Hexagonal NdCo3Ga2 from first principles

The starting structure is Materials Project mp-1189391.

VASP relaxed the atoms and the lattice in PBE, with PBE PAW potentials (Co, Ga_d, Nd_3), a 520 eV cutoff, Gaussian smearing of 0.1 eV and 4×4×7 k-points along the computed cell's own vectors. The spins are collinear and spin–orbit coupling is left out, so no moment has an orbital part. An atom's moment is the part within a sphere round it, so the atoms' moments needn't add up to the cell's. In a test, such moments on V to Ni lay typically 0.2 to 0.4 μB from measured ordered moments. In a test, a search of spin orders like the one below ended with antiparallel spins for three in four known antiferromagnets, and with parallel ones for seven in eight ferromagnets.

Computing times, on virtual CPUs of a shared Intel Xeon server
Method | k-points | Work | Runs | Total CPU time
PBE (VASP) | 4×4×7 | 1 cell of 18 atoms, relaxed | 4 | 2.1 h
A total includes any relaxation, mostly from another method's geometry, and further runs for band edges, spin states, other properties or references, whose cells and meshes can differ.

The 4f electrons of Nd are frozen in the core, as in Nd³⁺, so no computed moment includes theirs. By Hund's rules the free ion has 3.27 μB, from spin and orbit together, and a crystal's field can lower that. The PBE formation energy is against the pure elements, each relaxed by the same method, and has no fitted corrections. In a test on known compounds, such values lay typically 0.05 eV per atom from measured enthalpies, and over 0.18 in one case of ten. It doesn't show whether the crystal is stable against other compounds.

The crystal is hexagonal (P6/mmm). Its 18-atom cell in JSON:
{"lattice_angstrom": [[9.1156, 0.0, 0.0], [-4.5578, 7.8943, 0.0], [0.0, 0.0, 3.8426]], "species": ["Co", "Co", "Co", "Co", "Co", "Co", "Co", "Co", "Co", "Ga", "Ga", "Ga", "Ga", "Ga", "Ga", "Nd", "Nd", "Nd"], "fractional": [[0.5, 0.5, 0.0], [0.5, 0.0, 0.0], [0.0, 0.5, 0.0], [0.8181, 0.1819, 0.0], [0.8181, 0.6362, 0.0], [0.3638, 0.1819, 0.0], [0.1819, 0.8181, 0.0], [0.6362, 0.8181, 0.0], [0.1819, 0.3638, 0.0], [0.6828, 0.6828, 0.5], [0.3172, 0.0, 0.5], [0.0, 0.3172, 0.5], [0.3172, 0.3172, 0.5], [0.6828, 0.0, 0.5], [0.0, 0.6828, 0.5], [0.0, 0.0, 0.0], [0.6667, 0.3333, 0.5], [0.3333, 0.6667, 0.5]]}

Spin moments in μB, without the 4f electrons of Nd, in the same order of atoms:
PBE: 0.76 0.76 0.76 0.16 0.16 0.16 0.16 0.16 0.16 −0.02 −0.02 −0.02 −0.02 −0.02 −0.02 −0.06 −0.05 −0.05

Net spin moment of the 18-atom cell, without the 4f electrons of Nd: PBE gives 2.68 μB
Formation energy: PBE gives −0.326 eV/atom
Volume: PBE gives 15.36 Å³ per atom

In PBE the state given has parallel spins, and no gap or one of under 0.1 eV. Its spins started with sizes of 2.5 μB on Co. The crystal was first relaxed from a start with parallel spins, and one other pattern of signs was then tried at that geometry. The first state is the one given. The other had antiparallel spins that don't cancel, with a net moment of 0.88 μB for this cell, and lay 1 meV per atom of Co above it. So small a difference leaves the true order open. The relaxation kept the symmetry of the atoms and their starting spins. Any distortions of under 0.02 Å were then averaged out.